Crystal record: Ag5Cl3IBr (Imm2)

This crystal was derived from Ag5Cl3I2 (Immm; itself made from AgCl by substitution) by replacing 50% of the I by Br in an ordered pattern.

Method
PBEsol: plane-wave DFT (VASP), gave the structure
HSE06@PBE: hybrid DFT (GPAW), at the PBEsol geometry
PET-OMAD-S: machine-learned potential, relaxed for itself

Computing times, on virtual CPUs of a shared server
Method | k-points | One run
PBEsol (VASP) | 6×6×6 | not given
r2SCAN (VASP) | 6×6×6 | not given
HSE06@PBE (GPAW) | 3×3×3 | 9.8 min on 4 CPUs
PET-OMAD-S | n/a | under 1 s on 1 CPU
One run is the wall time to compute the 10-atom cell from scratch, at fixed geometry with those k-points, plus any analysis of its bands, orbitals and charges, which differs between methods.

A machine-learned potential finds that this structure, once disturbed, distorts and gains at least 8 meV per atom. Spin-orbit coupling is left out of the properties listed below, though the crystal holds I. The formation energy's elemental references include the Br2 molecule and the I2 molecule.

Structure
data_Ag5Cl3IBr
_symmetry_space_group_name_H-M 'Imm2'
_symmetry_Int_Tables_number 44
_cell_length_a 3.995
_cell_length_b 5.637
_cell_length_c 19.589
_cell_angle_alpha 90
_cell_angle_beta 90
_cell_angle_gamma 90
loop_
_atom_site_label
_atom_site_fract_x
_atom_site_fract_y
_atom_site_fract_z
Cl1 0 0.5 0.0928
Cl2 0 0.5 0.4971
Cl3 0.5 0 0.4069
Ag1 0 0 0.0904
Ag2 0 0 0.5009
Ag3 0 0 0.9032
Ag4 0 0 0.3114
Ag5 0 0 0.6939
Br1 0 0.5 0.3043
I1 0.5 0 0.1991

Properties
Band gap (eV): PBEsol gives 0.53, HSE06@PBE gives 1.91
Formation energy (eV/atom): PBEsol gives −0.381, PET-OMAD-S gives −0.371
Volume per atom (Å³): PBEsol gives 22.05, PET-OMAD-S gives 22.10
Bulk modulus (GPa): PET-OMAD-S gives 50

In PBEsol the gap is indirect; the valence edge is mainly Ag d and I p; the conduction edge is mainly Ag s. The tight-binding model GFN1-xTB disagrees on the volume per atom, giving 23.84 Å³.

Stability
At 0 K, PET-OMAD-S finds no imaginary vibration in a supercell of 80 atoms.